Crystal record: Cu2PtNiAl4 (P4/mmm)

This crystal was modelled from Co2PtNiAl4 (P4/mmm; itself made from CoNiAl2 by substitution) by replacing Co by Cu.

The geometry is from PBEsol (VASP, 500 eV cutoff) under symmetry constraints. Values from the machine-learned potential MACE-MPA-0 follow a separate relaxation.

Computing times, on virtual CPUs of a shared server
Method | k-points | One run
PBEsol (VASP) | 14×14×3 | 2.3 min on 1 CPU
MACE-MPA-0 | n/a | under 1 s on 1 CPU
One run is the wall time to compute the 8-atom cell from scratch, at fixed geometry with those k-points, plus any analysis of its bands, orbitals and charges, which differs between methods.

The density of states is a broadened average over interpolated bands, and can be 20% or more from the value at the Fermi level itself. The properties listed below are for a state with no moment on Ni.

{"space_group": "P4/mmm (No. 123)", "abc_angstrom": [2.954, 2.954, 11.873], "angles": [90, 90, 90], "sites": [["Al", "2g", 0, 0, 0.1151], ["Al", "2g", 0, 0, 0.365], ["Cu", "2h", 0.5, 0.5, 0.2385], ["Ni", "1c", 0.5, 0.5, 0], ["Pt", "1d", 0.5, 0.5, 0.5]]}

Method | Formation energy (eV/atom) | Volume per atom (Å³) | Bulk modulus (GPa) | Density of states at E_F (states/eV per atom)
PBEsol | −0.523 | 12.95 | n/a | 0.23
MACE-MPA-0 | −0.501 | 13.17 | 152 | n/a

It has no band gap in PBEsol. The force field EAM has no result, as it relaxes the crystal to another structure.

At 0 K, MACE-MPA-0 finds a vibration that is very soft or unstable.